Relaxed structures: Ti2MoGe2Si4

In Ti2MoGe2Si4, every Mo atom was replaced by V, Nb or Ta. Each began in the structure of Ti2MoGe2Si4, and the atoms and the lattice relaxed within its symmetry.

Ti2MoGe2Si4 (C222), relaxed in optPBE-vdW (VASP):
{"group": "C222", "cell": {"a": 4.812, "b": 8.365, "c": 6.609}, "sites": [["Ge", "4g", 0, 0.1678, 0], ["Mo", "2b", 0, 0.5, 0], ["Si", "8l", 0.2411, 0.0773, 0.6646], ["Ti", "4k", 0.25, 0.25, 0.3387]]}

Ti2MoGe2Si4 (C222), relaxed in rVV10 (VASP):
{"group": "C222", "cell": {"a": 4.814, "b": 8.377, "c": 6.623}, "sites": [["Ge", "4g", 0, 0.1674, 0], ["Mo", "2b", 0, 0.5, 0], ["Si", "8l", 0.2417, 0.0769, 0.6635], ["Ti", "4k", 0.25, 0.25, 0.3398]]}

Ti2MoGe2Si4 (C222), relaxed in revTPSS (VASP):
{"group": "C222", "cell": {"a": 4.709, "b": 8.182, "c": 6.517}, "sites": [["Ge", "4g", 0, 0.1667, 0], ["Mo", "2b", 0, 0.5, 0], ["Si", "8l", 0.2414, 0.0781, 0.6642], ["Ti", "4k", 0.25, 0.25, 0.3375]]}

Ti2MoGe2Si4 (C222), relaxed in HSEsol (our DFT code):
{"group": "C222", "cell": {"a": 4.712, "b": 8.177, "c": 6.485}, "sites": [["Ge", "4g", 0, 0.1673, 0], ["Mo", "2b", 0, 0.5, 0], ["Si", "8l", 0.2404, 0.0777, 0.6648], ["Ti", "4k", 0.25, 0.25, 0.3379]]}

Ti2VGe2Si4 (C222), relaxed in PBEsol (our DFT code):
{"group": "C222", "cell": {"a": 4.689, "b": 8.173, "c": 6.525}, "sites": [["Ge", "4g", 0, 0.1663, 0], ["Si", "8l", 0.2465, 0.0774, 0.6669], ["Ti", "4k", 0.25, 0.25, 0.338], ["V", "2b", 0, 0.5, 0]]}

Ti2VGe2Si4 (C222), relaxed in optPBE-vdW (VASP):
{"group": "C222", "cell": {"a": 4.769, "b": 8.318, "c": 6.61}, "sites": [["Ge", "4g", 0, 0.1667, 0], ["Si", "8l", 0.2463, 0.0766, 0.667], ["Ti", "4k", 0.25, 0.25, 0.3389], ["V", "2b", 0, 0.5, 0]]}

Ti2VGe2Si4 (C222), relaxed in rVV10 (VASP):
{"group": "C222", "cell": {"a": 4.768, "b": 8.323, "c": 6.621}, "sites": [["Ge", "4g", 0, 0.1664, 0], ["Si", "8l", 0.2471, 0.0764, 0.666], ["Ti", "4k", 0.25, 0.25, 0.34], ["V", "2b", 0, 0.5, 0]]}

Ti2VGe2Si4 (C222), relaxed in revTPSS (VASP):
{"group": "C222", "cell": {"a": 4.663, "b": 8.133, "c": 6.508}, "sites": [["Ge", "4g", 0, 0.1661, 0], ["Si", "8l", 0.2462, 0.0774, 0.667], ["Ti", "4k", 0.25, 0.25, 0.3378], ["V", "2b", 0, 0.5, 0]]}

Ti2VGe2Si4 (C222), relaxed in HSE06 (our DFT code):
{"group": "C222", "cell": {"a": 4.696, "b": 8.195, "c": 6.515}, "sites": [["Ge", "4g", 0, 0.1661, 0], ["Si", "8l", 0.2455, 0.0762, 0.6677], ["Ti", "4k", 0.25, 0.25, 0.3383], ["V", "2b", 0, 0.5, 0]]}

Ti2VGe2Si4 (C222), relaxed in HSEsol (our DFT code):
{"group": "C222", "cell": {"a": 4.663, "b": 8.134, "c": 6.475}, "sites": [["Ge", "4g", 0, 0.1662, 0], ["Si", "8l", 0.2456, 0.0766, 0.6677], ["Ti", "4k", 0.25, 0.25, 0.3379], ["V", "2b", 0, 0.5, 0]]}

Ti2NbGe2Si4 (C222), relaxed in PBEsol (our DFT code):
{"group": "C222", "cell": {"a": 4.784, "b": 8.272, "c": 6.613}, "sites": [["Ge", "4g", 0, 0.1657, 0], ["Nb", "2b", 0, 0.5, 0], ["Si", "8l", 0.2425, 0.0791, 0.6616], ["Ti", "4k", 0.25, 0.25, 0.3365]]}

Ti2NbGe2Si4 (C222), relaxed in optPBE-vdW (VASP):
{"group": "C222", "cell": {"a": 4.864, "b": 8.412, "c": 6.695}, "sites": [["Ge", "4g", 0, 0.1662, 0], ["Nb", "2b", 0, 0.5, 0], ["Si", "8l", 0.2422, 0.0784, 0.6616], ["Ti", "4k", 0.25, 0.25, 0.3374]]}

Ti2NbGe2Si4 (C222), relaxed in rVV10 (VASP):
{"group": "C222", "cell": {"a": 4.872, "b": 8.43, "c": 6.712}, "sites": [["Ge", "4g", 0, 0.1661, 0], ["Nb", "2b", 0, 0.5, 0], ["Si", "8l", 0.2424, 0.0781, 0.6604], ["Ti", "4k", 0.25, 0.25, 0.3386]]}

Ti2NbGe2Si4 (C222), relaxed in revTPSS (VASP):
{"group": "C222", "cell": {"a": 4.76, "b": 8.235, "c": 6.597}, "sites": [["Ge", "4g", 0, 0.1654, 0], ["Nb", "2b", 0, 0.5, 0], ["Si", "8l", 0.2421, 0.0791, 0.6616], ["Ti", "4k", 0.25, 0.25, 0.3363]]}

Ti2NbGe2Si4 (C222), relaxed in HSE06 (our DFT code):
{"group": "C222", "cell": {"a": 4.798, "b": 8.293, "c": 6.611}, "sites": [["Ge", "4g", 0, 0.1657, 0], ["Nb", "2b", 0, 0.5, 0], ["Si", "8l", 0.2407, 0.0783, 0.6619], ["Ti", "4k", 0.25, 0.25, 0.337]]}

Ti2NbGe2Si4 (C222), relaxed in HSEsol (our DFT code):
{"group": "C222", "cell": {"a": 4.765, "b": 8.236, "c": 6.574}, "sites": [["Ge", "4g", 0, 0.1658, 0], ["Nb", "2b", 0, 0.5, 0], ["Si", "8l", 0.2412, 0.0788, 0.6618], ["Ti", "4k", 0.25, 0.25, 0.3365]]}

Ti2TaGe2Si4 (C222), relaxed in PBEsol (our DFT code):
{"group": "C222", "cell": {"a": 4.782, "b": 8.267, "c": 6.606}, "sites": [["Ge", "4g", 0, 0.1656, 0], ["Si", "8l", 0.2423, 0.0794, 0.6613], ["Ta", "2b", 0, 0.5, 0], ["Ti", "4k", 0.25, 0.25, 0.3358]]}

Ti2TaGe2Si4 (C222), relaxed in optPBE-vdW (VASP):
{"group": "C222", "cell": {"a": 4.862, "b": 8.407, "c": 6.689}, "sites": [["Ge", "4g", 0, 0.1661, 0], ["Si", "8l", 0.2419, 0.0787, 0.6613], ["Ta", "2b", 0, 0.5, 0], ["Ti", "4k", 0.25, 0.25, 0.3367]]}

Ti2TaGe2Si4 (C222), relaxed in rVV10 (VASP):
{"group": "C222", "cell": {"a": 4.867, "b": 8.421, "c": 6.702}, "sites": [["Ge", "4g", 0, 0.1659, 0], ["Si", "8l", 0.2425, 0.0784, 0.6603], ["Ta", "2b", 0, 0.5, 0], ["Ti", "4k", 0.25, 0.25, 0.3379]]}

Ti2TaGe2Si4 (C222), relaxed in revTPSS (VASP):
{"group": "C222", "cell": {"a": 4.757, "b": 8.228, "c": 6.589}, "sites": [["Ge", "4g", 0, 0.1653, 0], ["Si", "8l", 0.2418, 0.0793, 0.6614], ["Ta", "2b", 0, 0.5, 0], ["Ti", "4k", 0.25, 0.25, 0.3357]]}

Ti2TaGe2Si4 (C222), relaxed in HSE06 (our DFT code):
{"group": "C222", "cell": {"a": 4.798, "b": 8.29, "c": 6.607}, "sites": [["Ge", "4g", 0, 0.1656, 0], ["Si", "8l", 0.2402, 0.0787, 0.6614], ["Ta", "2b", 0, 0.5, 0], ["Ti", "4k", 0.25, 0.25, 0.3363]]}

Ti2TaGe2Si4 (C222), relaxed in HSEsol (our DFT code):
{"group": "C222", "cell": {"a": 4.764, "b": 8.231, "c": 6.569}, "sites": [["Ge", "4g", 0, 0.1656, 0], ["Si", "8l", 0.2408, 0.0792, 0.6613], ["Ta", "2b", 0, 0.5, 0], ["Ti", "4k", 0.25, 0.25, 0.3358]]}
